Relaxed structures: ScGeSbTe4

Biaxial strain was applied to ScGeSbTe4 in the (001) plane. Positive strain is tensile. Indices refer to the conventional cell of the ordered crystal (Cmme). The atoms and the rest of the lattice relaxed, so that the only stress is the imposed one.

ScGeSbTe4 (Cmme), unstable to distortion according to a learned potential, relaxed in r2SCAN (GPAW):
{"group": "Cmme", "cell": {"a": 8.435, "b": 11.831, "c": 8.544}, "sites": [["Ge", "4b", 0.25, 0, 0.5], ["Sb", "4g", 0, 0.25, 0.2555], ["Sc", "4a", 0.25, 0, 0], ["Te", "4e", 0.25, 0.25, 0], ["Te", "4f", 0.25, 0.25, 0.5], ["Te", "8m", 0, 0.006, 0.7549]]}

ScGeSbTe4 (Cmme), unstable to distortion according to a learned potential, relaxed in LDA (SIESTA):
{"group": "Cmme", "cell": {"a": 8.32, "b": 11.55, "c": 8.49}, "sites": [["Ge", "4b", 0.25, 0, 0.5], ["Sb", "4g", 0, 0.25, 0.2534], ["Sc", "4a", 0.25, 0, 0], ["Te", "4e", 0.25, 0.25, 0], ["Te", "4f", 0.25, 0.25, 0.5], ["Te", "8m", 0, 0.0136, 0.7569]]}

ScGeSbTe4 (Cmme), -0.8% biaxial strain in the (001) plane, relaxed in PBE (GPAW):
{"group": "Cmme", "cell": {"a": 8.395, "b": 11.736, "c": 8.643}, "sites": [["Ge", "4b", 0.25, 0, 0.5], ["Sb", "4g", 0, 0.25, 0.2543], ["Sc", "4a", 0.25, 0, 0], ["Te", "4e", 0.25, 0.25, 0], ["Te", "4f", 0.25, 0.25, 0.5], ["Te", "8m", 0, 0.0095, 0.756]]}

ScGeSbTe4 (Cmme), -0.8% biaxial strain in the (001) plane, relaxed in LDA (SIESTA):
{"group": "Cmme", "cell": {"a": 8.253, "b": 11.461, "c": 8.538}, "sites": [["Ge", "4b", 0.25, 0, 0.5], ["Sb", "4g", 0, 0.25, 0.2536], ["Sc", "4a", 0.25, 0, 0], ["Te", "4e", 0.25, 0.25, 0], ["Te", "4f", 0.25, 0.25, 0.5], ["Te", "8m", 0, 0.0154, 0.7568]]}

ScGeSbTe4 (Cmme), +0.8% biaxial strain in the (001) plane, relaxed in PBE (GPAW):
{"group": "Cmme", "cell": {"a": 8.53, "b": 11.926, "c": 8.539}, "sites": [["Ge", "4b", 0.25, 0, 0.5], ["Sb", "4g", 0, 0.25, 0.2546], ["Sc", "4a", 0.25, 0, 0], ["Te", "4e", 0.25, 0.25, 0], ["Te", "4f", 0.25, 0.25, 0.5], ["Te", "8m", 0, 0.0059, 0.7561]]}

ScGeSbTe4 (Cmme), +0.8% biaxial strain in the (001) plane, relaxed in LDA (SIESTA):
{"group": "Cmme", "cell": {"a": 8.386, "b": 11.646, "c": 8.437}, "sites": [["Ge", "4b", 0.25, 0, 0.5], ["Sb", "4g", 0, 0.25, 0.2534], ["Sc", "4a", 0.25, 0, 0], ["Te", "4e", 0.25, 0.25, 0], ["Te", "4f", 0.25, 0.25, 0.5], ["Te", "8m", 0, 0.0117, 0.757]]}

ScGeSbTe4 (Cmme), +1.6% biaxial strain in the (001) plane, relaxed in PBE (GPAW):
{"group": "Cmme", "cell": {"a": 8.598, "b": 12.02, "c": 8.493}, "sites": [["Ge", "4b", 0.25, 0, 0.5], ["Sb", "4g", 0, 0.25, 0.2544], ["Sc", "4a", 0.25, 0, 0], ["Te", "4e", 0.25, 0.25, 0], ["Te", "4f", 0.25, 0.25, 0.5], ["Te", "8m", 0, 0.0041, 0.7563]]}

ScGeSbTe4 (Cmme), +1.6% biaxial strain in the (001) plane, relaxed in r2SCAN (GPAW):
{"group": "Cmme", "cell": {"a": 8.569, "b": 12.018, "c": 8.45}, "sites": [["Ge", "4b", 0.25, 0, 0.5], ["Sb", "4g", 0, 0.25, 0.2554], ["Sc", "4a", 0.25, 0, 0], ["Te", "4e", 0.25, 0.25, 0], ["Te", "4f", 0.25, 0.25, 0.5], ["Te", "8m", 0, 0.0027, 0.7553]]}

ScGeSbTe4 (Cmme), +1.6% biaxial strain in the (001) plane, relaxed in LDA (SIESTA):
{"group": "Cmme", "cell": {"a": 8.453, "b": 11.738, "c": 8.379}, "sites": [["Ge", "4b", 0.25, 0, 0.5], ["Sb", "4g", 0, 0.25, 0.2537], ["Sc", "4a", 0.25, 0, 0], ["Te", "4e", 0.25, 0.25, 0], ["Te", "4f", 0.25, 0.25, 0.5], ["Te", "8m", 0, 0.0098, 0.757]]}

ScGeSbTe4 (Cmme), +1.6% biaxial strain in the (001) plane, other dimensions held, relaxed in PBE (GPAW):
{"group": "Cmme", "cell": {"a": 8.598, "b": 12.02, "c": 8.592}, "sites": [["Ge", "4b", 0.25, 0, 0.5], ["Sb", "4g", 0, 0.25, 0.2543], ["Sc", "4a", 0.25, 0, 0], ["Te", "4e", 0.25, 0.25, 0], ["Te", "4f", 0.25, 0.25, 0.5], ["Te", "8m", 0, 0.0041, 0.7569]]}

ScGeSbTe4 (Cmme), +1.6% biaxial strain in the (001) plane, other dimensions held, relaxed in LDA (SIESTA):
{"group": "Cmme", "cell": {"a": 8.453, "b": 11.738, "c": 8.49}, "sites": [["Ge", "4b", 0.25, 0, 0.5], ["Sb", "4g", 0, 0.25, 0.2534], ["Sc", "4a", 0.25, 0, 0], ["Te", "4e", 0.25, 0.25, 0], ["Te", "4f", 0.25, 0.25, 0.5], ["Te", "8m", 0, 0.0098, 0.7576]]}
